Relaxed structures: EuNiGe3

Films of EuNiGe3 with (100) faces were cut to different thicknesses. Each has the bulk's composition, and bare surfaces. The in-plane lattice was held at the bulk's, and all atoms relaxed.

EuNiGe3 (I4mm), spin-polarized, relaxed in r2SCAN:
{"group": "I4mm", "cell": {"a": 4.327, "c": 9.81}, "sites": [["Eu", "2a", 0, 0, 0.9994], ["Ge", "2a", 0, 0, 0.4193], ["Ge", "4b", 0, 0.5, 0.2541], ["Ni", "2a", 0, 0, 0.6558]]}

The (100) surface of EuNiGe3 (I4mm), 4.3 Å film, spin-polarized, relaxed in PBEsol:
10
Lattice="4.2864 0 0 0 9.7233 0 0 0 15.1434" pbc="T T F"
Ge 0 2.355 6.196
Ge 2.143 0.814 6.466
Eu 2.143 4.857 6.539
Ge 0 7.271 6.477
Ni 2.143 8.207 6.828
Ni 0 3.345 8.315
Eu 0 9.719 8.604
Ge 2.143 2.41 8.667
Ge 0 5.676 8.677
Ge 2.143 7.217 8.948

The (100) surface of EuNiGe3 (I4mm), 4.3 Å film, spin-polarized, relaxed in r2SCAN:
10
Lattice="4.3266 0 0 0 9.8105 0 0 0 15.1434" pbc="T T F"
Ge 0 2.345 6.2
Eu 2.163 4.901 6.449
Ge 2.163 0.816 6.492
Ge 0 7.369 6.48
Ni 2.163 8.283 6.842
Ni 0 3.378 8.301
Ge 2.163 2.464 8.664
Ge 0 5.721 8.651
Eu 0 9.807 8.694
Ge 2.163 7.251 8.944

The (100) surface of EuNiGe3 (I4mm), 6.4 Å film, spin-polarized, relaxed in PBEsol:
15
Lattice="4.2864 0 0 0 9.7233 0 0 0 17.2868" pbc="T T F"
Ge 2.143 0.832 6.418
Ge 0 2.412 6.406
Ge 0 7.34 6.427
Eu 2.143 4.813 6.601
Ni 2.143 8.246 6.642
Ge 2.143 2.285 8.643
Ni 0 3.296 8.643
Ge 0 5.618 8.643
Ge 2.143 7.187 8.643
Eu 0 9.703 8.643
Ni 2.143 8.246 10.645
Eu 2.143 4.813 10.686
Ge 2.143 0.832 10.869
Ge 0 2.412 10.881
Ge 0 7.34 10.86

The (100) surface of EuNiGe3 (I4mm), 6.4 Å film, spin-polarized, relaxed in r2SCAN:
15
Lattice="4.3266 0 0 0 9.8105 0 0 0 17.2868" pbc="T T F"
Ge 2.163 0.847 6.416
Ge 0 2.415 6.393
Ge 0 7.422 6.415
Eu 2.163 4.854 6.539
Ni 2.163 8.326 6.648
Ge 2.163 2.311 8.643
Ni 0 3.323 8.643
Ge 0 5.668 8.643
Ge 2.163 7.236 8.643
Eu 0 9.785 8.643
Ni 2.163 8.326 10.639
Eu 2.163 4.854 10.747
Ge 2.163 0.847 10.871
Ge 0 2.415 10.894
Ge 0 7.422 10.872

The (100) surface of EuNiGe3 (I4mm), 8.6 Å film, spin-polarized, relaxed in PBEsol:
20
Lattice="4.2864 0 0 0 9.7233 0 0 0 19.4303" pbc="T T F"
Ge 2.143 0.84 6.429
Ge 0 2.424 6.379
Ge 0 7.299 6.475
Eu 2.143 4.849 6.607
Ni 2.143 8.269 6.696
Ge 2.143 2.338 8.596
Ni 0 3.308 8.619
Ge 0 5.613 8.613
Ge 2.143 7.215 8.689
Eu 0 9.713 8.66
Ge 0 2.354 10.741
Ge 2.143 0.752 10.817
Eu 2.143 4.851 10.771
Ge 0 7.2 10.834
Ni 2.143 8.17 10.811
Ni 0 3.407 12.734
Eu 0 9.711 12.823
Ge 2.143 2.438 12.955
Ge 0 5.701 13.001
Ge 2.143 7.286 13.052

The (100) surface of EuNiGe3 (I4mm), 8.6 Å film, spin-polarized, relaxed in r2SCAN:
20
Lattice="4.3266 0 0 0 9.8105 0 0 0 19.4303" pbc="T T F"
Ge 2.163 0.855 6.418
Ge 0 2.426 6.36
Eu 2.163 4.885 6.524
Ge 0 7.38 6.463
Ni 2.163 8.351 6.697
Ge 2.163 2.363 8.588
Ni 0 3.339 8.608
Ge 0 5.67 8.59
Ge 2.163 7.271 8.683
Eu 0 9.795 8.657
Ge 0 2.366 10.747
Ge 2.163 0.765 10.84
Eu 2.163 4.89 10.773
Ge 0 7.268 10.842
Ni 2.163 8.244 10.822
Ni 0 3.446 12.734
Eu 0 9.79 12.906
Ge 2.163 2.475 12.968
Ge 0 5.761 13.013
Ge 2.163 7.331 13.07
